Relaxed structures: NiWO4

In NiWO4, one W atom in 4 was replaced by Ti or Hf. All runs used one cell of 24 atoms, in which the atoms and the lattice relaxed.

NiWO4 (P2/c), spin-polarized, not the ground state, relaxed in BEEF-vdW (VASP):
{"group": "P2/c", "cell": {"a": 4.639, "b": 5.751, "c": 4.976, "beta": 90.01}, "sites": [["Ni", "2f", 0.5, 0.1562, 0.75], ["O", "4g", 0.2199, 0.3908, 0.5683], ["O", "4g", 0.2584, 0.1229, 0.0957], ["W", "2e", 0, 0.3211, 0.25]]}

NiWO4 (P2/c), spin-polarized, not the ground state, relaxed in HSE12s (our DFT code):
{"group": "P2/c", "cell": {"a": 4.61, "b": 5.652, "c": 4.887, "beta": 90.09}, "sites": [["Ni", "2e", 0, 0.1603, 0.25], ["O", "4g", 0.2435, 0.1247, 0.5989], ["O", "4g", 0.2835, 0.3924, 0.0666], ["W", "2f", 0.5, 0.3203, 0.75]]}

Ti substituting for W in NiWO4 (P2/c), 1 in 4, spin-polarized, not the ground state, relaxed in r2SCAN (our DFT code):
24
Lattice="4.4896 0 -4.8968 -4.5098 0 -4.9176 4.4997 5.5506 0.0104" pbc="T T T"
Ni 4.482 4.689 -8.577
W 2.233 1.824 -8.501
O -1.106 0.68 -7.819
O 3.209 3.387 -7.748
O 1.182 2.116 -6.987
O 5.551 4.879 -6.884
Ni -0.064 0.817 -6.135
Ti 2.237 3.808 -6.129
O 7.923 4.879 -5.353
O 3.293 2.116 -5.27
O -1.268 2.159 -5.257
O 3.478 4.909 -5.274
O -3.419 0.68 -4.46
O 1.053 0.653 -4.468
O 1.265 3.387 -4.509
O 5.707 3.406 -4.542
W 2.242 1.824 -3.757
Ni 4.492 4.715 -3.67
O -1.068 0.653 -2.892
O 3.277 3.406 -2.798
O 1.253 2.159 -2.104
O 5.506 4.909 -2.066
Ni 0.048 0.817 -1.225
W 2.247 3.737 -1.222

Ti substituting for W in NiWO4 (P2/c), 1 in 4, spin-polarized, not the ground state, relaxed in PBEsol (our DFT code):
24
Lattice="4.4396 0 -4.8931 -4.4638 0 -4.9178 4.4517 5.5112 0.0124" pbc="T T T"
Ni 4.43 4.679 -8.572
W 2.204 1.829 -8.489
O -1.086 0.666 -7.811
O 3.191 3.373 -7.755
O 1.153 2.092 -6.969
O 5.47 4.852 -6.885
Ni -0.066 0.796 -6.132
Ti 2.211 3.782 -6.126
O -1.24 2.132 -5.269
O 3.268 2.092 -5.282
O 3.433 4.882 -5.27
O 7.855 4.852 -5.342
O 1.031 0.639 -4.476
O -3.396 0.666 -4.465
O 1.23 3.373 -4.496
O 5.634 3.384 -4.528
W 2.218 1.829 -3.762
Ni 4.443 4.695 -3.667
O -1.049 0.639 -2.882
O 3.251 3.384 -2.805
O 1.222 2.132 -2.09
O 5.452 4.882 -2.063
Ni 0.048 0.796 -1.226
W 2.223 3.689 -1.22

Ti substituting for W in NiWO4 (P2/c), 1 in 4, spin-polarized, not the ground state, relaxed in BEEF-vdW (VASP):
24
Lattice="4.5508 0 -4.9804 -4.5543 0 -4.9861 4.5525 5.6398 0.0028" pbc="T T T"
Ni 4.549 4.763 -8.718
W 2.274 1.862 -8.633
O -1.108 0.691 -7.944
O 3.254 3.441 -7.869
O 1.212 2.144 -7.105
O 5.629 4.947 -7.001
Ni -0.057 0.827 -6.235
Ti 2.274 3.879 -6.228
O 3.336 2.144 -5.35
O 8.025 4.947 -5.448
O 3.515 4.997 -5.38
O -1.279 2.192 -5.331
O 1.294 3.441 -4.587
O 5.787 3.458 -4.63
O -3.449 0.691 -4.517
O 1.075 0.671 -4.544
W 2.274 1.862 -3.823
Ni 4.551 4.792 -3.735
O -1.078 0.671 -2.931
O 3.315 3.458 -2.839
O 1.276 2.192 -2.144
O 5.588 4.997 -2.09
Ni 0.054 0.827 -1.24
W 2.276 3.784 -1.244

Ti substituting for W in NiWO4 (P2/c), 1 in 4, spin-polarized, not the ground state, relaxed in r2SCAN+rVV10 (our DFT code):
24
Lattice="4.4673 0 -4.8831 -4.4951 0 -4.9108 4.4812 5.5353 0.0139" pbc="T T T"
Ni 4.457 4.677 -8.556
W 2.217 1.819 -8.48
O -1.108 0.673 -7.801
O 3.198 3.376 -7.732
O 1.166 2.114 -6.967
O 5.523 4.871 -6.868
Ni -0.068 0.816 -6.122
Ti 2.223 3.798 -6.114
O 3.28 2.114 -5.261
O 3.458 4.896 -5.257
O 7.886 4.871 -5.332
O -1.261 2.155 -5.249
O 1.046 0.646 -4.462
O -3.408 0.673 -4.455
O 1.249 3.376 -4.497
O 5.675 3.393 -4.527
W 2.23 1.819 -3.748
Ni 4.471 4.704 -3.659
O -1.067 0.646 -2.884
O 3.267 3.393 -2.791
O 1.24 2.155 -2.097
O 5.484 4.896 -2.061
Ni 0.047 0.816 -1.223
W 2.237 3.727 -1.217

Ti substituting for W in NiWO4 (P2/c), 1 in 4, spin-polarized, not the ground state, relaxed in HSE06 (our DFT code):
24
Lattice="4.4632 0 -4.8819 -4.5636 0 -4.9763 4.5134 5.5274 0.0472" pbc="T T T"
Ni 4.425 4.638 -8.579
W 2.153 1.801 -8.511
O -1.182 0.69 -7.876
O 3.077 3.373 -7.756
O 1.078 2.069 -6.993
O 5.513 4.864 -6.828
Ni -0.109 0.798 -6.177
Ti 2.194 3.838 -6.138
O 7.902 4.864 -5.353
O 3.428 4.977 -5.382
O -1.29 2.127 -5.302
O 3.309 2.069 -5.282
O -3.457 0.69 -4.494
O 1.049 0.679 -4.482
O 1.311 3.373 -4.52
O 5.725 3.356 -4.535
W 2.234 1.801 -3.764
Ni 4.476 4.685 -3.65
O -1.124 0.679 -2.912
O 3.226 3.356 -2.764
O 1.215 2.127 -2.091
O 5.523 4.977 -1.917
Ni 0.034 0.798 -1.217
W 2.244 3.702 -1.209

Ti substituting for W in NiWO4 (P2/c), 1 in 4, spin-polarized, not the ground state, relaxed in HSE12s (our DFT code) (doubtful):
24
Lattice="4.5687 0 -4.9319 -4.5839 0 -4.9479 4.5763 5.6557 0.008" pbc="T T T"
W 2.32 1.866 -8.647
Ni 4.563 4.761 -8.637
O -1.171 0.729 -7.906
O 3.243 3.461 -7.778
O 1.249 2.196 -7.083
O 5.653 4.953 -6.889
Ni -0.055 0.896 -6.192
Ti 2.279 3.508 -6.171
O 3.538 4.96 -5.407
O 8.057 4.953 -5.436
O -1.295 2.232 -5.294
O 3.308 2.196 -5.259
O 1.314 3.461 -4.563
O 5.861 3.46 -4.614
O -3.424 0.729 -4.451
O 1.095 0.734 -4.447
W 2.237 1.866 -3.695
Ni 4.571 4.769 -3.697
O -1.107 0.734 -2.963
O 3.28 3.46 -2.78
O 1.284 2.232 -2.116
O 5.604 4.96 -1.987
Ni 0.043 0.896 -1.218
W 2.286 3.857 -1.231

Hf substituting for W in NiWO4 (P2/c), 1 in 4, spin-polarized, not the ground state, relaxed in r2SCAN (our DFT code):
24
Lattice="4.5094 0 -4.9254 -4.5892 0 -5.0005 4.5493 5.5684 0.0376" pbc="T T T"
W 2.218 1.813 -8.648
Ni 4.48 4.702 -8.648
O -1.175 0.654 -7.893
O 3.235 3.358 -7.901
O 1.168 2.112 -7.109
O 5.588 4.896 -6.924
Ni -0.061 0.831 -6.205
Hf 2.225 3.822 -6.185
O -1.318 2.16 -5.358
O 7.961 4.896 -5.37
O 3.282 2.112 -5.261
O 3.57 4.973 -5.262
O -3.474 0.654 -4.552
O 5.752 3.421 -4.567
O 1.064 0.662 -4.489
O 1.215 3.358 -4.468
W 2.231 1.813 -3.722
Ni 4.519 4.77 -3.685
O -1.123 0.662 -2.956
O 3.287 3.421 -2.802
O 1.258 2.16 -2.087
O 5.469 4.973 -2.108
Ni 0.001 0.831 -1.239
W 2.265 3.77 -1.222

Hf substituting for W in NiWO4 (P2/c), 1 in 4, spin-polarized, not the ground state, relaxed in PBEsol (our DFT code):
24
Lattice="4.457 0 -4.9157 -4.5475 0 -5.0014 4.5023 5.5343 0.0428" pbc="T T T"
W 2.183 1.815 -8.631
Ni 4.423 4.695 -8.635
O -1.16 0.644 -7.881
O 3.202 3.346 -7.899
O 1.131 2.089 -7.086
O 5.502 4.872 -6.917
Ni -0.068 0.812 -6.202
Hf 2.195 3.798 -6.177
O -1.292 2.136 -5.368
O 7.892 4.872 -5.351
O 3.258 2.089 -5.268
O 3.522 4.957 -5.252
O -3.456 0.644 -4.558
O 1.042 0.651 -4.497
O 1.187 3.346 -4.455
O 5.679 3.401 -4.547
W 2.207 1.815 -3.722
Ni 4.468 4.746 -3.676
O -1.109 0.651 -2.941
O 3.258 3.401 -2.806
O 1.224 2.136 -2.07
O 5.415 4.957 -2.1
Ni 0 0.812 -1.236
W 2.24 3.728 -1.218

Hf substituting for W in NiWO4 (P2/c), 1 in 4, spin-polarized, not the ground state, relaxed in BEEF-vdW (VASP):
24
Lattice="4.5696 0 -5.0085 -4.6288 0 -5.0653 4.5992 5.6544 0.0284" pbc="T T T"
W 2.261 1.848 -8.777
Ni 4.547 4.772 -8.786
O -1.172 0.669 -8.018
O 3.277 3.416 -8.014
O 1.202 2.148 -7.219
O 5.663 4.966 -7.036
Ni -0.055 0.837 -6.302
Hf 2.263 3.868 -6.282
O 8.061 4.966 -5.471
O -1.322 2.191 -5.426
O 3.603 5.054 -5.369
O 3.323 2.148 -5.345
O 5.832 3.469 -4.658
O -3.502 0.669 -4.603
O 1.088 0.678 -4.56
O 1.248 3.416 -4.55
W 2.264 1.848 -3.787
Ni 4.577 4.839 -3.749
O -1.132 0.678 -2.995
O 3.322 3.469 -2.841
O 1.278 2.191 -2.129
O 5.551 5.054 -2.13
Ni 0.01 0.837 -1.254
W 2.292 3.818 -1.245

Hf substituting for W in NiWO4 (P2/c), 1 in 4, spin-polarized, not the ground state, relaxed in r2SCAN+rVV10 (our DFT code):
24
Lattice="4.4858 0 -4.9092 -4.5752 0 -4.9933 4.5305 5.552 0.0421" pbc="T T T"
W 2.2 1.807 -8.624
Ni 4.452 4.691 -8.623
O -1.178 0.645 -7.872
O 3.222 3.347 -7.881
O 1.151 2.11 -7.088
O 5.556 4.885 -6.906
Ni -0.066 0.83 -6.191
Hf 2.209 3.814 -6.168
O -1.313 2.156 -5.349
O 7.923 4.885 -5.345
O 3.268 2.11 -5.248
O 3.547 4.96 -5.242
O -3.464 0.645 -4.548
O 1.055 0.656 -4.483
O 1.197 3.347 -4.455
O 5.717 3.407 -4.548
W 2.219 1.807 -3.712
Ni 4.497 4.755 -3.671
O -1.122 0.656 -2.944
O 3.277 3.407 -2.795
O 1.246 2.156 -2.078
O 5.447 4.96 -2.101
Ni -0.001 0.83 -1.236
W 2.254 3.76 -1.217
